Relaxed structures: Ta2NbN3

In Ta2NbN3, every Nb atom was replaced by V, Mo or Ru. Each began in the structure of Ta2NbN3, and the atoms and the lattice relaxed within its symmetry.

Ta2NbN3 (P-62m), relaxed in PBE (VASP):
{"group": "P-62m", "cell": {"a": 5.233, "c": 2.918}, "sites": [["N", "3f", 0, 0.3938, 0], ["Nb", "1a", 0, 0, 0], ["Ta", "2d", "1/3", "2/3", 0.5]]}
